Crystal record: Hf2PdP (Cmcm)

This crystal was derived from Hf2PdN (Cmcm) by replacing N by P.

The geometry is from r2SCAN (our DFT code, 500 eV cutoff) under symmetry constraints. Values from the hybrid HSE06 (our DFT code), PBEsol (our DFT code) and the machine-learned potential SevenNet-l3i5 follow a separate relaxation.

Computing times, on virtual CPUs of a shared AMD EPYC server
Method | k-points | One run
r2SCAN (our DFT code) | 12×9×12 | 2.3 min on 2 CPUs
r2SCAN (VASP) | 12×9×12 | not given
PBEsol (our DFT code) | 12×9×12 | 2.4 min on 1 CPU
r2SCAN+D3(BJ) (our DFT code) | 12×9×12 | 94 s on 4 CPUs
HSE06 (our DFT code) | 10×7×10 | 51 s on 16 CPUs
SevenNet-l3i5 | n/a | under 1 s on 1 CPU
PBEsol+DMFT (w2dynamics) | 10×8×10 | not given
One run is the wall time to compute the 8-atom cell from scratch, at fixed geometry with those k-points, plus any analysis of its bands, orbitals and charges, which differs between methods. DMFT's k-points and times are for primitive cells, which can have fewer atoms, and one run covers its bands and all the iterations of its loop.

The formation energy's elemental references include orthorhombic P. HSE06 tends to make a metal's bands too wide and its moments too large, so a GGA is often nearer to measurement. The density of states is a broadened average over interpolated bands, and can be 20% or more from the value at the Fermi level itself.

The crystal is orthorhombic (Cmcm). Its primitive cell in POSCAR format:
Hf2PdP
1.0
3.4853 0 0
0 4.9812 0
1.7426 0 8.5415
P Pd Hf
2 2 4
Direct
0.6878 0.75 0.6245
0.3122 0.25 0.3755
0.4564 0.75 0.0872
0.5436 0.25 0.9128
0.0763 0.75 0.8475
0.9237 0.25 0.1525
0.2954 0.75 0.4092
0.7046 0.25 0.5908

Formation energy (eV/atom): r2SCAN gives −0.921, HSE06 gives −0.991, PBEsol gives −0.892, SevenNet-l3i5 gives −0.860
Volume per atom (Å³): r2SCAN gives 18.54, HSE06 gives 18.57, PBEsol gives 18.12, SevenNet-l3i5 gives 18.45
Density of states at E_F (states/eV per atom): r2SCAN gives 0.58, HSE06 gives 0.49, PBEsol gives 0.60

It has no band gap in r2SCAN, and the states at the Fermi level are mainly Hf d. It has none in HSE06 either. Dynamical mean-field theory (PBEsol+DMFT in w2dynamics; U = 5.2 eV and J = 0.7 eV on Pd d; a static U of 2 eV on P p) describes the paramagnet at 600 K. Such results depend on U and J, and some true Mott insulators stay metals. The paramagnet is a Fermi liquid. It has a mass enhancement of 1.0 and no large unscreened d moment.

At 0 K, SevenNet-l3i5 finds it unstable against strain.